Relaxed structures: TaNb2C3

Films of TaNb2C3 with (010) faces were cut to different thicknesses. Each has the bulk's composition, and bare surfaces. The in-plane lattice was held at the bulk's, and all atoms relaxed.

The (010) surface of TaNb2C3 (Immm), 4.5 Å film, relaxed in PBE (Quantum ESPRESSO):
12
Lattice="9.5139 0 0 0 3.1701 0 0 0 15.241" pbc="T T F"
C 1.564 1.585 6.484
C 4.757 1.585 6.504
C 7.95 1.585 6.484
Ta 0 0 6.621
Nb 3.155 0 6.596
Nb 6.359 0 6.596
Nb 1.602 1.585 8.645
Ta 4.757 1.585 8.62
Nb 7.912 1.585 8.645
C 0 0 8.737
C 3.193 0 8.757
C 6.32 0 8.757

The (010) surface of TaNb2C3 (Immm), 6.7 Å film, relaxed in PBE (Quantum ESPRESSO):
18
Lattice="9.5139 0 0 0 3.1701 0 0 0 17.4819" pbc="T T F"
C 1.563 1.585 6.412
C 4.757 1.585 6.444
C 7.951 1.585 6.412
Nb 3.165 0 6.649
Nb 6.349 0 6.649
Ta 0 0 6.655
C 0 0 8.741
C 3.192 0 8.741
C 6.321 0 8.741
Nb 1.605 1.585 8.741
Ta 4.757 1.585 8.741
Nb 7.909 1.585 8.741
Ta 0 0 10.827
Nb 3.165 0 10.833
Nb 6.349 0 10.833
C 4.757 1.585 11.038
C 1.563 1.585 11.069
C 7.951 1.585 11.069

The (010) surface of TaNb2C3 (Immm), 9.0 Å film, relaxed in PBE (Quantum ESPRESSO):
24
Lattice="9.5139 0 0 0 3.1701 0 0 0 19.7229" pbc="T T F"
C 1.562 1.585 6.457
C 4.757 1.585 6.468
C 7.952 1.585 6.457
Nb 3.166 0 6.635
Nb 6.348 0 6.635
Ta 0 0 6.652
C 0 0 8.702
C 3.196 0 8.688
C 6.318 0 8.688
Nb 1.615 1.585 8.819
Ta 4.757 1.585 8.786
Nb 7.899 1.585 8.819
Ta 0 0 10.937
Nb 3.142 0 10.904
Nb 6.372 0 10.904
C 1.561 1.585 11.035
C 4.757 1.585 11.021
C 7.953 1.585 11.035
Nb 1.591 1.585 13.088
Ta 4.757 1.585 13.071
Nb 7.923 1.585 13.088
C 0 0 13.255
C 3.195 0 13.266
C 6.319 0 13.266
